Computed properties of CaSrPt2O6 (P-6m2)

CaSrPt2O6 was modelled from BaSrPt2O6 (P-6m2; itself made from BaNiO3 by substitution) by replacing Ba by Ca.

Method
Structure relaxed by r2SCAN in the program VASP. Also run on that structure: the hybrid HSE06@PBE (GPAW). Relaxed separately: PBEsol (VASP).

Computing times, on virtual CPUs of a shared AMD EPYC server
Method | k-points | One run
r2SCAN (VASP) | 6×6×5 | not given
PBEsol (VASP) | 6×6×5 | not given
mBJ (VASP) | 6×6×5 | not given
HSE06@PBE (GPAW) | 3×3×3 | 1.8 min on 4 CPUs
One run is the wall time to compute the 10-atom cell from scratch, at fixed geometry with those k-points, plus any analysis of its bands, orbitals and charges, which differs between methods.

A machine-learned potential finds that this structure, once disturbed, distorts and gains at least 143 meV per atom. Spin-orbit coupling is left out of the properties listed below, though the crystal holds Pt.

Structure
data_CaSrPt2O6
_symmetry_space_group_name_H-M 'P-6m2'
_symmetry_Int_Tables_number 187
_cell_length_a 5.332
_cell_length_b 5.332
_cell_length_c 5.562
_cell_angle_alpha 90
_cell_angle_beta 90
_cell_angle_gamma 120
loop_
_atom_site_label
_atom_site_fract_x
_atom_site_fract_y
_atom_site_fract_z
O1 0.3205 0.1603 0.5
O2 0.1605 0.321 0
Sr1 0.3333 0.6667 0.5
Ca1 0.6667 0.3333 0
Pt1 0 0 0.25

Properties
Property | Method and value
Band gap (eV) | r2SCAN gives 1.90, HSE06@PBE gives 3.19, PBEsol gives 1.51
Formation energy (eV/atom) | r2SCAN gives −1.580, PBEsol gives −1.493
Volume per atom (Å³) | r2SCAN gives 13.69, PBEsol gives 13.47
Harmonic-mean electron mass (m_e) | r2SCAN gives 0.885

In r2SCAN the gap is indirect; the valence edge is mainly O p and Pt d; the conduction edge is mainly Pt d and O p. mBJ in the program VASP disagrees on the harmonic-mean electron mass, giving 1.281 m_e.

Stability
At 0 K, PBEsol finds it unstable against strain.